Relaxed structures: In4Se3S

The amount of Br in In4Se3S was varied, by putting it in place of one Se atom (site 3 of 3) in cells of 32 and 16 atoms. In each cell the atoms and the lattice relaxed.

In4Se3S (P3m1), relaxed in r2SCAN+D3(BJ) (VASP):
{"group": "P3m1", "cell": {"a": 3.987, "c": 16.722}, "sites": [["In", "1b", "1/3", "2/3", 0.4141], ["In", "1b", "1/3", "2/3", 0.5806], ["In", "1c", "2/3", "1/3", 0.0888], ["In", "1c", "2/3", "1/3", 0.9219], ["S", "1a", 0, 0, 0.1545], ["Se", "1a", 0, 0, 0.8451], ["Se", "1c", "2/3", "1/3", 0.3374], ["Se", "1c", "2/3", "1/3", 0.6575]]}

In4Se3S (P3m1), relaxed in vdW-DF-C09 (SIESTA):
{"group": "P3m1", "cell": {"a": 4.006, "c": 16.272}, "sites": [["In", "1b", "1/3", "2/3", 0.4114], ["In", "1b", "1/3", "2/3", 0.5828], ["In", "1c", "2/3", "1/3", 0.0914], ["In", "1c", "2/3", "1/3", 0.9197], ["S", "1a", 0, 0, 0.1619], ["Se", "1a", 0, 0, 0.8383], ["Se", "1c", "2/3", "1/3", 0.3305], ["Se", "1c", "2/3", "1/3", 0.664]]}

Br substituting for Se (site 3 of 3) in In4Se3S (P3m1), 8.33% Br, spin-polarized, relaxed in r2SCAN+D3(BJ) (VASP):
{"group": "P3m1", "cell": {"a": 7.994, "c": 16.719}, "sites": [["Br", "1a", 0, 0, 0.6495], ["In", "1a", 0, 0, 0.0901], ["In", "1a", 0, 0, 0.9232], ["In", "1b", "1/3", "2/3", 0.4149], ["In", "1b", "1/3", "2/3", 0.5819], ["In", "3d", 0.0001, 0.5, 0.0896], ["In", "3d", 0.0001, 0.5001, 0.9226], ["In", "3d", 0.3331, 0.1666, 0.4117], ["In", "3d", 0.3752, 0.1876, 0.5763], ["S", "1c", "2/3", "1/3", 0.1551], ["S", "3d", 0.1668, 0.3337, 0.1551], ["Se", "1a", 0, 0, 0.3355], ["Se", "1c", "2/3", "1/3", 0.8461], ["Se", "3d", 0.0023, 0.5012, 0.3372], ["Se", "3d", 0.0054, 0.5027, 0.6627], ["Se", "3d", 0.1663, 0.3327, 0.8461]]}

Br substituting for Se (site 3 of 3) in In4Se3S (P3m1), 8.33% Br, spin-polarized, relaxed in rev-vdW-DF2 (VASP):
{"group": "P3m1", "cell": {"a": 8.061, "c": 16.613}, "sites": [["Br", "1a", 0, 0, 0.6498], ["In", "1a", 0, 0, 0.0912], ["In", "1a", 0, 0, 0.9222], ["In", "1b", "1/3", "2/3", 0.4142], ["In", "1b", "1/3", "2/3", 0.5833], ["In", "3d", 0.0002, 0.5001, 0.9215], ["In", "3d", 0.0002, 0.5001, 0.0906], ["In", "3d", 0.3326, 0.1663, 0.4105], ["In", "3d", 0.377, 0.1885, 0.5775], ["S", "1c", "2/3", "1/3", 0.1577], ["S", "3d", 0.1669, 0.3338, 0.1578], ["Se", "1a", 0, 0, 0.3322], ["Se", "1c", "2/3", "1/3", 0.8431], ["Se", "3d", 0.0022, 0.5011, 0.3346], ["Se", "3d", 0.006, 0.503, 0.6664], ["Se", "3d", 0.1663, 0.3327, 0.8431]]}

Br substituting for Se (site 3 of 3) in In4Se3S (P3m1), 8.33% Br, spin-polarized, relaxed in vdW-DF-C09 (SIESTA):
{"group": "P3m1", "cell": {"a": 8.03, "c": 16.289}, "sites": [["Br", "1a", 0, 0, 0.6539], ["In", "1a", 0, 0, 0.093], ["In", "1a", 0, 0, 0.9217], ["In", "1b", "1/3", "2/3", 0.4116], ["In", "1b", "1/3", "2/3", 0.5833], ["In", "3d", 0, 0.5, 0.092], ["In", "3d", 0.0002, 0.5001, 0.9204], ["In", "3d", 0.332, 0.166, 0.4091], ["In", "3d", 0.3766, 0.1883, 0.5787], ["S", "1c", "2/3", "1/3", 0.1623], ["S", "3d", 0.1671, 0.3342, 0.1623], ["Se", "1a", 0, 0, 0.3277], ["Se", "1c", "2/3", "1/3", 0.8394], ["Se", "3d", 0.0013, 0.5007, 0.3304], ["Se", "3d", 0.0074, 0.5037, 0.6699], ["Se", "3d", 0.1661, 0.3322, 0.8396]]}

Br substituting for Se (site 3 of 3) in In4Se3S (P3m1), 16.7% Br, relaxed in r2SCAN+D3(BJ) (VASP):
16
Lattice="1.9938 -3.4413 -0.0511 -3.9771 0.0061 0.0511 0.4267 -0.2464 -33.651" pbc="T T T"
In 0.44 -2.547 -32.353
Se -3.527 -0.257 -30.993
Se 0.508 -2.587 -27.922
In -1.463 -1.449 -26.596
In -1.425 -1.47 -23.813
Se 0.579 -2.628 -22.558
S -3.353 -0.357 -19.432
In 0.644 -2.665 -18.394
In 0.683 -2.688 -15.605
Se -3.284 -0.398 -14.245
Br 0.795 -2.753 -11.144
In -1.029 -1.699 -9.304
In 1.911 -3.397 -6.994
Se -2.071 -1.097 -5.591
S 1.952 -3.42 -2.632
In -0.022 -2.281 -1.492

Br substituting for Se (site 3 of 3) in In4Se3S (P3m1), 16.7% Br, relaxed in rev-vdW-DF2 (VASP):
16
Lattice="2.003 -3.4648 -0.0321 -4.0021 0.0022 0.0321 0.2692 -0.1554 -33.5446" pbc="T T T"
In 0.38 -2.531 -32.213
Se -3.614 -0.225 -30.852
Se 0.411 -2.549 -27.879
In -1.579 -1.4 -26.538
In -1.559 -1.411 -23.737
Se 0.452 -2.572 -22.445
S -3.536 -0.27 -19.444
In 0.478 -2.587 -18.355
In 0.501 -2.601 -15.548
Se -3.493 -0.295 -14.189
Br 0.585 -2.649 -11.159
In -1.325 -1.547 -9.315
In 0.052 -0.034 -6.882
Se -1.952 -1.185 -5.501
S -3.924 -0.046 -2.563
In 0.09 -2.363 -1.475

Br substituting for Se (site 3 of 3) in In4Se3S (P3m1), 16.7% Br, relaxed in vdW-DF-C09 (SIESTA):
16
Lattice="1.9999 -3.4549 -0.0529 -3.992 0.0045 0.0529 0.4542 -0.2623 -32.7702" pbc="T T T"
In 0.466 -2.573 -31.478
Se -3.512 -0.276 -30.075
Se 0.532 -2.611 -27.308
In -1.445 -1.469 -25.942
In -1.405 -1.492 -23.154
Se 0.607 -2.654 -21.864
S -3.348 -0.37 -19.038
In 0.663 -2.686 -17.952
In 0.71 -2.713 -15.16
Se -3.269 -0.416 -13.756
Br 0.814 -2.773 -10.945
In -1.054 -1.695 -9.081
In 1.9 -3.4 -6.764
Se -2.091 -1.096 -5.317
S 1.957 -3.433 -2.692
In -0.023 -2.29 -1.502
